Computed properties of BaSr5O6 (P-62m)

This crystal was derived from BaO (P63/mmc) by replacing 83.3% of the Ba by Sr in an ordered pattern.

How was it computed?
We optimised the atoms and lattice with plane-wave r2SCAN in our DFT code, keeping the symmetry. We then ran G0W0@r2SCAN (VASP) on the result. For comparison we relaxed it with PBEsol (our DFT code).

Computing times, on virtual CPUs of a shared AMD EPYC server
Method | k-points | One run
r2SCAN (our DFT code) | 4×4×4 | 48 s on 1 CPU
PBEsol (our DFT code) | 4×4×4 | 37 s on 1 CPU
r2SCAN+D3(BJ) (our DFT code) | 4×4×4 | 21 s on 1 CPU
mBEEF (VASP) | 4×4×4 | not given
HSE06 (VASP) | 3×3×2 | not given
DD-r2SCANH (VASP) | 3×3×2 | not given
G0W0@r2SCAN (VASP) | 3×3×2 | not given
evGW0@PBEsol (VASP) | 2×2×2 | not given
One run is the wall time to compute the 12-atom cell from scratch, at fixed geometry with those k-points, plus any analysis of its bands, orbitals and charges, which differs between methods. One run of DD-r2SCANH (VASP) leaves out the run for its permittivity.

The G0W0@r2SCAN k-mesh misses a band edge, which was reached by a step of 0.25 eV along the r2SCAN bands.

Where are the atoms?
{"space_group": "P-62m (No. 189)", "abc_angstrom": [6.219, 6.219, 6.275], "angles": [90, 90, 120], "sites": [["O", "6i", 0, 0.6545, 0.2537], ["Sr", "3g", 0, 0.3355, 0.5], ["Sr", "2c", 0.3333, 0.6667, 0], ["Ba", "1a", 0, 0, 0]]}

Ba has 6 O at 2.67 Å; Sr has 6 O at 2.52 to 2.62 Å.

What does the calculation predict?
Property | r2SCAN | G0W0@r2SCAN | PBEsol
Band gap (eV) | 3.35 | 4.43 | 2.84
Formation energy (eV/atom) | −2.853 | n/a | −2.697
Volume per atom (Å³) | 17.52 | n/a | 17.08
Mean static permittivity | 15.0 | n/a | 16.5
Bulk modulus (GPa) | n/a | n/a | 86
Harmonic-mean electron mass (m_e) | 0.735 | n/a | 0.694

In r2SCAN the gap is indirect; the valence edge is mainly O p; the conduction edge is mainly Sr d and Ba d. The self-consistent evGW0@PBEsol in the program VASP gives a band gap of 4.58 eV.

What is known of its stability?
At 0 K, r2SCAN finds no imaginary vibration at the zone centre. Its r2SCAN energy of mixing from BaO and SrO in the P63/mmc structure is +13 meV/atom.